Relaxed structures from a DFT study of Ca on Ga's site in GaN (P63mc)

They can include metastable forms, forms that only their symmetry keeps from distorting, and reference structures, such as a clean host or a free molecule. Many lattices were held, and may come from another functional.

A supercell with the defect (1 Ca, 35 Ga and 36 N atoms, charge -1), relaxed in r2SCAN:
72
Lattice="9.567 0 0 4.7835 8.2853 0 0 0 10.3854" pbc="T T T"
N 9.567 7.365 1.949
N 3.186 1.839 1.962
N 6.382 1.839 1.962
N 4.784 4.603 1.953
N 7.977 4.602 1.962
N 11.158 4.602 1.962
N 6.378 7.37 1.962
N 12.756 7.37 1.962
N 9.567 1.842 2.223
Ga 4.784 0.92 2.589
Ga 3.187 3.681 2.588
Ga 6.38 3.681 2.588
Ga 4.784 6.447 2.588
Ga 7.974 6.445 2.589
Ga 11.161 6.445 2.589
Ga 1.598 0.92 2.651
Ga 7.97 0.92 2.651
Ga 9.567 3.687 2.651
N 4.784 0.916 4.544
N 3.193 3.685 4.544
N 6.375 3.684 4.544
N 4.784 6.44 4.544
N 7.977 6.447 4.544
N 11.158 6.447 4.544
N 1.615 0.909 4.606
N 7.953 0.909 4.606
N 9.567 3.706 4.607
Ga 3.203 1.846 5.197
Ga 6.365 1.846 5.197
Ga 9.567 1.841 5.2
Ga 4.784 4.603 5.194
Ga 7.962 4.612 5.197
Ga 11.173 4.612 5.197
Ga 6.381 7.351 5.197
Ga 9.567 7.365 5.197
Ga 12.754 7.351 5.197
N 3.209 1.854 7.133
N 6.358 1.854 7.133
N 7.951 4.613 7.133
N 11.183 4.613 7.133
N 6.377 7.34 7.134
N 12.758 7.34 7.133
N 9.567 1.841 7.178
N 4.784 4.603 7.151
N 9.567 7.364 7.154
Ga 1.628 0.901 7.769
Ga 4.784 0.925 7.805
Ga 7.939 0.901 7.768
Ga 3.189 3.682 7.795
Ga 6.379 3.682 7.795
Ga 9.567 3.721 7.768
Ga 4.784 6.444 7.795
Ga 7.969 6.442 7.805
Ga 11.165 6.442 7.805
N 1.8 0.802 9.65
N 7.766 0.801 9.649
N 9.567 3.919 9.649
N 4.783 0.923 9.752
N 3.188 3.681 9.753
N 6.379 3.682 9.753
N 4.784 6.445 9.753
N 7.97 6.443 9.752
N 11.164 6.442 9.752
Ga 3.205 1.823 10.378
Ga 6.361 1.823 10.378
Ca 9.566 1.841 10.373
Ga 4.784 4.603 10.382
Ga 7.98 4.626 10.378
Ga 11.154 4.626 10.378
Ga 6.402 7.359 10.378
Ga 9.567 7.365 10.369
Ga 12.732 7.359 10.378

A supercell with the defect (1 Ca, 95 Ga and 96 N atoms, charge -1), relaxed in r2SCAN:
192
Lattice="12.756 0 0 6.378 11.047 0 0 0 15.5782" pbc="T T T"
Ga 6.378 1.846 0.006
Ga 4.782 4.602 -0.001
Ga 7.976 4.602 -0.001
Ga 6.379 7.369 -0.001
Ga 9.564 7.363 0.007
Ga 15.949 7.363 0.007
N 3.191 1.839 1.96
N 6.377 1.843 1.965
N 9.563 1.839 1.959
N 4.782 4.602 1.959
N 7.972 4.602 1.959
N 11.161 4.606 1.96
N 14.35 4.606 1.959
N 6.377 7.365 1.959
N 9.564 7.363 1.965
N 12.755 7.363 1.955
N 15.946 7.363 1.965
N 7.974 10.124 1.96
N 11.16 10.127 1.955
N 14.35 10.126 1.955
N 17.535 10.124 1.959
N 12.755 1.84 2.203
Ga 1.598 0.918 2.636
Ga 4.782 0.921 2.597
Ga 7.972 0.921 2.597
Ga 11.156 0.918 2.636
Ga 3.183 3.679 2.593
Ga 6.377 3.683 2.596
Ga 9.572 3.679 2.593
Ga 12.755 3.687 2.635
Ga 4.784 6.443 2.596
Ga 7.971 6.443 2.595
Ga 11.161 6.442 2.597
Ga 14.35 6.442 2.597
Ga 6.377 9.212 2.593
Ga 9.565 9.206 2.597
Ga 12.755 9.205 2.589
Ga 15.945 9.206 2.597
N 12.756 9.206 4.549
N 1.618 0.908 4.597
N 4.787 0.921 4.556
N 7.97 0.921 4.556
N 11.139 0.908 4.597
N 3.189 3.682 4.557
N 6.379 3.684 4.553
N 9.568 3.682 4.557
N 12.757 3.709 4.597
N 4.785 6.444 4.553
N 7.972 6.444 4.553
N 11.161 6.447 4.556
N 14.352 6.447 4.556
N 6.379 9.208 4.557
N 9.57 9.204 4.556
N 15.944 9.204 4.556
Ga 3.197 1.842 5.206
Ga 6.379 1.842 5.19
Ga 9.561 1.842 5.206
Ga 12.756 1.842 5.167
Ga 4.784 4.604 5.19
Ga 7.974 4.604 5.19
Ga 11.159 4.609 5.206
Ga 14.355 4.609 5.206
Ga 6.379 7.366 5.19
Ga 9.567 7.365 5.191
Ga 12.757 7.367 5.19
Ga 15.946 7.365 5.19
Ga 7.977 10.121 5.206
Ga 11.163 10.127 5.19
Ga 14.35 10.126 5.19
Ga 17.537 10.121 5.206
N 6.377 1.842 7.147
N 12.755 1.84 7.142
N 4.786 4.604 7.146
N 7.969 4.604 7.146
N 6.377 7.361 7.146
N 9.565 7.363 7.147
N 12.755 7.366 7.146
N 15.945 7.363 7.147
N 11.163 10.125 7.146
N 14.348 10.125 7.146
N 3.192 1.842 7.16
N 9.562 1.842 7.16
N 11.157 4.605 7.16
N 14.353 4.605 7.16
N 7.973 10.121 7.16
N 17.538 10.121 7.16
Ga 1.589 0.923 7.788
Ga 4.786 0.918 7.789
Ga 7.969 0.918 7.789
Ga 11.166 0.923 7.788
Ga 3.193 3.685 7.789
Ga 6.377 3.683 7.788
Ga 9.562 3.685 7.789
Ga 12.755 3.676 7.789
Ga 4.783 6.443 7.788
Ga 7.971 6.443 7.788
Ga 11.161 6.447 7.789
Ga 14.35 6.447 7.789
Ga 6.377 9.2 7.789
Ga 9.569 9.204 7.789
Ga 12.755 9.205 7.791
Ga 15.941 9.204 7.789
N 1.593 0.923 9.747
N 4.789 0.918 9.739
N 7.968 0.917 9.739
N 11.165 0.923 9.747
N 3.196 3.687 9.736
N 6.379 3.684 9.743
N 9.561 3.687 9.736
N 12.757 3.68 9.747
N 4.785 6.444 9.743
N 7.973 6.444 9.743
N 11.163 6.45 9.74
N 14.35 6.45 9.739
N 6.379 9.199 9.736
N 9.573 9.204 9.74
N 12.757 9.206 9.746
N 15.94 9.204 9.739
Ga 3.196 1.845 10.373
Ga 6.379 1.842 10.386
Ga 9.562 1.845 10.373
Ga 12.757 1.841 10.413
Ga 4.785 4.604 10.389
Ga 7.973 4.604 10.389
Ga 11.156 4.607 10.373
Ga 14.357 4.607 10.373
Ga 6.379 7.364 10.389
Ga 9.568 7.365 10.386
Ga 12.757 7.365 10.389
Ga 15.946 7.365 10.386
Ga 7.973 10.12 10.373
Ga 11.162 10.127 10.389
Ga 14.351 10.127 10.389
Ga 17.54 10.12 10.373
N 6.377 1.843 12.336
N 3.209 1.851 12.312
N 9.546 1.851 12.312
N 4.786 4.604 12.342
N 7.969 4.604 12.342
N 11.142 4.614 12.313
N 14.369 4.614 12.312
N 6.378 7.361 12.343
N 9.564 7.363 12.336
N 12.755 7.363 12.343
N 15.947 7.363 12.336
N 7.973 10.103 12.313
N 11.16 10.126 12.343
N 14.35 10.126 12.342
N 17.537 10.103 12.312
N 12.755 1.84 12.382
Ga 1.637 0.896 12.964
Ga 4.785 0.924 12.986
Ga 7.97 0.923 12.986
Ga 11.118 0.895 12.963
Ga 3.186 3.68 12.979
Ga 6.378 3.681 12.984
Ga 9.569 3.68 12.979
Ga 12.756 3.731 12.964
Ga 4.782 6.444 12.984
Ga 7.973 6.444 12.984
Ga 11.157 6.443 12.986
Ga 14.354 6.443 12.986
Ga 6.377 9.208 12.979
Ga 9.564 9.202 12.986
Ga 12.755 9.205 12.986
Ga 15.946 9.201 12.986
N 1.826 0.788 14.845
N 10.932 0.788 14.845
N 12.757 3.949 14.844
N 4.826 0.92 14.937
N 7.93 0.92 14.937
N 3.19 3.683 14.938
N 6.379 3.687 14.941
N 9.568 3.682 14.938
N 4.788 6.443 14.941
N 7.97 6.443 14.941
N 11.142 6.481 14.937
N 14.371 6.482 14.937
N 6.378 9.208 14.938
N 9.589 9.17 14.937
N 12.756 9.206 14.939
N 15.923 9.17 14.937
Ca 12.755 1.84 15.536
Ga 3.227 1.822 15.568
Ga 9.53 1.821 15.568
Ga 11.161 4.645 15.568
Ga 14.353 4.645 15.568
Ga 12.756 7.365 15.57
Ga 8.009 10.105 15.568
Ga 11.162 10.127 15.57
Ga 14.35 10.127 15.57
Ga 17.503 10.104 15.568

A supercell with the defect (1 Ca, 35 Ga and 36 N atoms, charge -1), relaxed in HSE06 with r2SCAN's correction to the forces for the k-mesh:
72
Lattice="9.5511 0 0 4.7755 8.2715 0 0 0 10.3603" pbc="T T T"
N 4.773 4.593 1.946
N 9.548 7.35 1.942
N 3.178 1.833 1.955
N 6.368 1.833 1.955
N 7.961 4.591 1.955
N 11.136 4.591 1.955
N 6.365 7.354 1.955
N 12.732 7.354 1.955
N 9.549 1.836 2.215
Ga 1.592 0.916 2.641
Ga 4.773 0.916 2.579
Ga 7.954 0.916 2.641
Ga 3.179 3.673 2.578
Ga 6.367 3.673 2.578
Ga 9.549 3.677 2.641
Ga 4.773 6.434 2.577
Ga 7.958 6.432 2.579
Ga 11.14 6.432 2.579
N 4.778 0.917 4.531
N 3.19 3.68 4.531
N 6.367 3.68 4.531
N 4.778 6.432 4.531
N 7.966 6.438 4.531
N 11.142 6.438 4.531
N 1.615 0.91 4.593
N 7.942 0.91 4.593
N 9.554 3.702 4.593
Ga 3.199 1.845 5.181
Ga 6.357 1.845 5.181
Ga 9.553 1.84 5.183
Ga 4.778 4.597 5.177
Ga 7.951 4.607 5.181
Ga 11.156 4.607 5.181
Ga 6.372 7.341 5.181
Ga 12.735 7.341 5.181
Ga 9.553 7.355 5.18
N 3.201 1.849 7.114
N 6.345 1.849 7.114
N 4.773 4.593 7.131
N 7.935 4.603 7.114
N 11.162 4.603 7.114
N 6.363 7.326 7.114
N 9.548 7.35 7.134
N 12.734 7.326 7.114
N 9.548 1.835 7.158
Ga 1.623 0.897 7.746
Ga 7.923 0.897 7.746
Ga 9.548 3.713 7.746
Ga 4.773 0.921 7.782
Ga 3.181 3.674 7.772
Ga 6.365 3.674 7.772
Ga 4.773 6.432 7.772
Ga 7.953 6.429 7.781
Ga 11.144 6.429 7.782
N 1.798 0.804 9.625
N 7.757 0.803 9.624
N 9.554 3.913 9.625
N 4.778 0.924 9.725
N 3.185 3.678 9.727
N 6.371 3.678 9.727
N 4.778 6.437 9.727
N 7.96 6.435 9.724
N 11.147 6.434 9.724
Ga 3.203 1.821 10.348
Ga 6.352 1.821 10.348
Ca 9.553 1.84 10.344
Ga 7.97 4.622 10.348
Ga 11.137 4.622 10.348
Ga 6.395 7.35 10.348
Ga 12.711 7.349 10.348
Ga 9.553 7.355 10.34
Ga 4.778 4.598 10.353

A supercell with the defect (1 Ca, 35 Ga and 36 N atoms, charge -1), relaxed in PBEsol with r2SCAN's correction to the forces for the k-mesh:
72
Lattice="9.5416 0 0 4.7708 8.2633 0 0 0 10.3637" pbc="T T T"
N 4.768 4.588 1.946
N 9.539 7.342 1.941
N 3.174 1.831 1.954
N 6.362 1.831 1.954
N 7.952 4.586 1.954
N 11.125 4.586 1.954
N 6.358 7.347 1.954
N 12.719 7.347 1.954
N 9.539 1.834 2.209
Ga 1.591 0.914 2.64
Ga 4.768 0.915 2.581
Ga 7.946 0.914 2.641
Ga 3.176 3.669 2.58
Ga 6.36 3.669 2.58
Ga 9.539 3.674 2.64
Ga 4.768 6.427 2.58
Ga 7.949 6.425 2.581
Ga 11.128 6.425 2.581
N 4.774 0.916 4.531
N 3.187 3.677 4.531
N 6.361 3.677 4.531
N 4.774 6.426 4.531
N 7.958 6.432 4.531
N 11.131 6.432 4.531
N 1.614 0.909 4.592
N 7.934 0.909 4.592
N 9.545 3.699 4.592
Ga 3.197 1.844 5.184
Ga 6.35 1.844 5.184
Ga 9.544 1.839 5.183
Ga 4.774 4.593 5.181
Ga 7.943 4.603 5.183
Ga 11.145 4.603 5.184
Ga 6.366 7.334 5.184
Ga 9.544 7.348 5.184
Ga 12.722 7.334 5.183
N 3.197 1.847 7.116
N 6.338 1.847 7.116
N 4.768 4.588 7.133
N 7.927 4.598 7.116
N 11.15 4.598 7.116
N 6.356 7.319 7.116
N 9.539 7.342 7.136
N 12.721 7.318 7.115
N 9.538 1.833 7.156
Ga 1.62 0.897 7.749
Ga 7.916 0.897 7.749
Ga 9.539 3.707 7.749
Ga 4.768 0.92 7.787
Ga 3.177 3.67 7.777
Ga 6.359 3.67 7.777
Ga 4.768 6.425 7.777
Ga 7.945 6.422 7.786
Ga 11.132 6.422 7.787
N 1.793 0.806 9.627
N 7.753 0.805 9.626
N 9.545 3.905 9.627
N 4.773 0.924 9.728
N 3.183 3.675 9.729
N 6.365 3.674 9.729
N 4.774 6.431 9.729
N 7.952 6.428 9.728
N 11.137 6.427 9.728
Ca 9.542 1.838 10.35
Ga 9.544 7.348 10.345
Ga 3.198 1.822 10.354
Ga 6.348 1.821 10.354
Ga 4.774 4.594 10.358
Ga 7.962 4.615 10.354
Ga 11.127 4.615 10.354
Ga 6.387 7.344 10.353
Ga 12.702 7.343 10.354
